Relaxed structures: CuZnS2

One point defect at a time was put into CuZnS2: Zn vacancy; S vacancy; Zn-on-Cu antisite. The perfect cell has 32 atoms. Its lattice was held, and the atoms relaxed.

A neutral Zn vacancy in CuZnS2 (P-4m2), 32-atom cell, relaxed in r2SCAN:
{"group": "I-42m", "cell": {"a": 10.44, "c": 10.798}, "sites": [["Cu", "16j", 0.0047, 0.2458, 0.2498], ["S", "8i", 0.1205, 0.1205, 0.1283], ["S", "8i", 0.1271, 0.1271, 0.6267], ["S", "16j", 0.1236, 0.3732, 0.8697], ["Zn", "2b", 0, 0, 0.5], ["Zn", "4c", 0, 0.5, 0], ["Zn", "8i", 0.2442, 0.2442, 0.0011]]}

A neutral Zn vacancy in CuZnS2 (P-4m2), 32-atom cell, relaxed in PBEsol:
{"group": "I-42m", "cell": {"a": 10.363, "c": 10.71}, "sites": [["Cu", "16j", 0.0048, 0.2456, 0.2494], ["S", "8i", 0.1172, 0.1172, 0.1263], ["S", "8i", 0.1274, 0.1274, 0.6276], ["S", "16j", 0.1239, 0.3733, 0.8688], ["Zn", "2b", 0, 0, 0.5], ["Zn", "4c", 0, 0.5, 0], ["Zn", "8i", 0.2435, 0.2435, 0.0019]]}

A neutral S vacancy in CuZnS2 (P-4m2), 32-atom cell, relaxed in r2SCAN:
{"group": "Fmm2", "cell": {"a": 14.764, "b": 14.764, "c": 10.798}, "sites": [["Cu", "8d", 0.1264, 0, 0.1215], ["Cu", "8d", 0.1543, 0, 0.6536], ["Cu", "16e", 0.1271, 0.2498, 0.1247], ["S", "4a", 0, 0, 0.0064], ["S", "8b", 0.25, 0.25, 0.0037], ["S", "8c", 0, 0.2482, 0.5066], ["S", "8d", 0.2494, 0, 0.4987], ["S", "16e", 0.1229, 0.1268, 0.7482], ["S", "16e", 0.1279, 0.1237, 0.2441], ["Zn", "8c", 0, 0.1238, 0.8806], ["Zn", "8c", 0, 0.1543, 0.3451], ["Zn", "16e", 0.2485, 0.1269, 0.8753]]}

A neutral S vacancy in CuZnS2 (P-4m2), 32-atom cell, relaxed in PBEsol:
{"group": "Fmm2", "cell": {"a": 14.656, "b": 14.656, "c": 10.71}, "sites": [["Cu", "8d", 0.1267, 0, 0.1213], ["Cu", "8d", 0.1553, 0, 0.6544], ["Cu", "16e", 0.1269, 0.2495, 0.1249], ["S", "4a", 0, 0, 0.0076], ["S", "8b", 0.25, 0.25, 0.0046], ["S", "8c", 0, 0.2486, 0.5077], ["S", "8d", 0.2497, 0, 0.4988], ["S", "16e", 0.1226, 0.1271, 0.7476], ["S", "16e", 0.1283, 0.1235, 0.2433], ["Zn", "8c", 0, 0.1238, 0.8809], ["Zn", "8c", 0, 0.1552, 0.3445], ["Zn", "16e", 0.2482, 0.1271, 0.8751]]}

A neutral Zn-on-Cu antisite in CuZnS2 (P-4m2), 32-atom cell, relaxed in r2SCAN:
{"group": "I-42m", "cell": {"a": 10.44, "c": 10.798}, "sites": [["Cu", "2b", 0, 0, 0.5], ["Cu", "4c", 0, 0.5, 0], ["Cu", "8i", 0.2476, 0.2476, 0.4982], ["S", "8i", 0.124, 0.124, 0.6217], ["S", "8i", 0.1284, 0.1284, 0.123], ["S", "16j", 0.1247, 0.3751, 0.3789], ["Zn", "2a", 0, 0, 0], ["Zn", "16j", 0.0004, 0.2505, 0.7497]]}

A neutral Zn-on-Cu antisite in CuZnS2 (P-4m2), 32-atom cell, relaxed in PBEsol:
{"group": "I-42m", "cell": {"a": 10.363, "c": 10.71}, "sites": [["Cu", "2b", 0, 0, 0.5], ["Cu", "4c", 0, 0.5, 0], ["Cu", "8i", 0.2477, 0.2477, 0.4982], ["S", "8i", 0.1241, 0.1241, 0.6208], ["S", "8i", 0.1288, 0.1288, 0.1228], ["S", "16j", 0.1246, 0.3751, 0.3796], ["Zn", "2a", 0, 0, 0], ["Zn", "16j", 0.0007, 0.2506, 0.7496]]}
